Relaxed structures: TaW5

In TaW5, every W atom was replaced by Nb or Mo. Each began in the structure of TaW5, and the atoms and the lattice relaxed within its symmetry.

TaNb5 (P2/m), held on the lattice of TaW5, relaxed in LDA (VASP):
{"group": "P2/m", "cell": {"a": 2.737, "b": 4.466, "c": 7.733, "beta": 90.07}, "sites": [["Nb", "1f", 0, 0.5, 0.5], ["Nb", "2m", 0.3388, 0, 0.3334], ["Nb", "2n", 0.3441, 0.5, 0.8333], ["Ta", "1a", 0, 0, 0]]}
